Relaxed structures: Ba8RhAu4

One point defect at a time was put into Ba8RhAu4: Ba vacancy (3-fold site); Au vacancy (site 1 of 2); Rh-on-Au antisite (site 1 of 2). The perfect cell has 26 atoms. Its lattice was held, and the atoms relaxed.

Ba8RhAu4 (R-3m), relaxed in r2SCAN:
{"group": "R-3m", "cell": {"a": 9.333, "c": 22.599}, "sites": [["Au", "3b", 0, 0, 0.5], ["Au", "9d", 0, 0.5, 0.5], ["Ba", "6c", 0, 0, 0.245], ["Ba", "18h", 0.0185, 0.5092, 0.7476], ["Rh", "3a", 0, 0, 0]]}

Ba8RhAu4 (R-3m), relaxed in PBEsol:
{"group": "R-3m", "cell": {"a": 9.168, "c": 21.941}, "sites": [["Au", "3b", 0, 0, 0.5], ["Au", "9d", 0, 0.5, 0.5], ["Ba", "6c", 0, 0, 0.2456], ["Ba", "18h", 0.0175, 0.5087, 0.748], ["Rh", "3a", 0, 0, 0]]}

Ba8RhAu4 (R-3m), relaxed in r2SCAN+D3(BJ)-ATM:
{"group": "R-3m", "cell": {"a": 9.262, "c": 22.438}, "sites": [["Au", "3b", 0, 0, 0.5], ["Au", "9d", 0, 0.5, 0.5], ["Ba", "6c", 0, 0, 0.2459], ["Ba", "18h", 0.0167, 0.5084, 0.7472], ["Rh", "3a", 0, 0, 0]]}

A neutral Ba vacancy (3-fold site) in Ba8RhAu4 (R-3m), 26-atom cell, relaxed in r2SCAN:
{"group": "R3m", "cell": {"a": 9.333, "c": 45.199}, "sites": [["Au", "3a", 0, 0, 0.2485], ["Au", "3a", 0, 0, 0.749], ["Au", "9b", 0.004, 0.502, 0.2496], ["Au", "9b", 0.0095, 0.5048, 0.7519], ["Ba", "3a", 0, 0, 0.3805], ["Ba", "3a", 0, 0, 0.6223], ["Ba", "3a", 0, 0, 0.8792], ["Ba", "9b", 0.0127, 0.5064, 0.1255], ["Ba", "9b", 0.0173, 0.5086, 0.6259], ["Ba", "9b", 0.1763, 0.3527, 0.2055], ["Ba", "9b", 0.1779, 0.3558, 0.7079], ["Rh", "3a", 0, 0, 0.0004], ["Rh", "3a", 0, 0, 0.4981]]}

A neutral Ba vacancy (3-fold site) in Ba8RhAu4 (R-3m), 26-atom cell, relaxed in PBEsol:
{"group": "R3m", "cell": {"a": 9.168, "c": 43.883}, "sites": [["Au", "3a", 0, 0, 0.2483], ["Au", "3a", 0, 0, 0.7483], ["Au", "9b", 0.0042, 0.5021, 0.2492], ["Au", "9b", 0.0166, 0.5083, 0.7533], ["Ba", "3a", 0, 0, 0.3822], ["Ba", "3a", 0, 0, 0.6225], ["Ba", "3a", 0, 0, 0.8783], ["Ba", "9b", 0.0099, 0.505, 0.1254], ["Ba", "9b", 0.0165, 0.5083, 0.6255], ["Ba", "9b", 0.1754, 0.3507, 0.2052], ["Ba", "9b", 0.1783, 0.3566, 0.7082], ["Rh", "3a", 0, 0, 0.4977], ["Rh", "3a", 0, 0, 0.9996]]}

A neutral Au vacancy (site 1 of 2) in Ba8RhAu4 (R-3m), 26-atom cell, relaxed in r2SCAN:
{"group": "R-3m", "cell": {"a": 9.333, "c": 45.199}, "sites": [["Au", "3b", 0, 0, 0.5], ["Au", "9d", 0, 0.5, 0.5], ["Au", "9e", 0, 0.5, 0], ["Ba", "6c", 0, 0, 0.1273], ["Ba", "6c", 0, 0, 0.3718], ["Ba", "18h", 0.0148, 0.5074, 0.8753], ["Ba", "18h", 0.0301, 0.515, 0.3782], ["Rh", "6c", 0, 0, 0.2497]]}

A neutral Au vacancy (site 1 of 2) in Ba8RhAu4 (R-3m), 26-atom cell, relaxed in PBEsol:
{"group": "R-3m", "cell": {"a": 9.168, "c": 43.883}, "sites": [["Au", "3b", 0, 0, 0.5], ["Au", "9d", 0, 0.5, 0.5], ["Au", "9e", 0, 0.5, 0], ["Ba", "6c", 0, 0, 0.1271], ["Ba", "6c", 0, 0, 0.3722], ["Ba", "18h", 0.0141, 0.507, 0.8753], ["Ba", "18h", 0.0281, 0.5141, 0.3779], ["Rh", "6c", 0, 0, 0.2496]]}

A neutral Rh-on-Au antisite (site 1 of 2) in Ba8RhAu4 (R-3m), 26-atom cell, relaxed in r2SCAN:
{"group": "R-3m", "cell": {"a": 9.333, "c": 45.199}, "sites": [["Au", "3b", 0, 0, 0.5], ["Au", "9d", 0, 0.5, 0.5], ["Au", "9e", 0, 0.5, 0], ["Ba", "6c", 0, 0, 0.1275], ["Ba", "6c", 0, 0, 0.3724], ["Ba", "18h", 0.0037, 0.5019, 0.6262], ["Ba", "18h", 0.0222, 0.5111, 0.8772], ["Rh", "3a", 0, 0, 0], ["Rh", "6c", 0, 0, 0.2489]]}

A neutral Rh-on-Au antisite (site 1 of 2) in Ba8RhAu4 (R-3m), 26-atom cell, relaxed in PBEsol:
{"group": "R-3m", "cell": {"a": 9.168, "c": 43.883}, "sites": [["Au", "3b", 0, 0, 0.5], ["Au", "9d", 0, 0.5, 0.5], ["Au", "9e", 0, 0.5, 0], ["Ba", "6c", 0, 0, 0.1273], ["Ba", "6c", 0, 0, 0.3726], ["Ba", "18h", 0.0029, 0.5014, 0.6261], ["Ba", "18h", 0.0207, 0.5103, 0.877], ["Rh", "3a", 0, 0, 0], ["Rh", "6c", 0, 0, 0.2499]]}

A neutral Rh-on-Au antisite (site 1 of 2) in Ba8RhAu4 (R-3m), 26-atom cell, relaxed in r2SCAN+D3(BJ)-ATM:
{"group": "R-3m", "cell": {"a": 9.262, "c": 44.877}, "sites": [["Au", "3a", 0, 0, 0], ["Au", "9d", 0, 0.5, 0.5], ["Au", "9e", 0, 0.5, 0], ["Ba", "6c", 0, 0, 0.1272], ["Ba", "6c", 0, 0, 0.3729], ["Ba", "18h", 0.0043, 0.5021, 0.1259], ["Ba", "18h", 0.0202, 0.5101, 0.3774], ["Rh", "3b", 0, 0, 0.5], ["Rh", "6c", 0, 0, 0.2506]]}
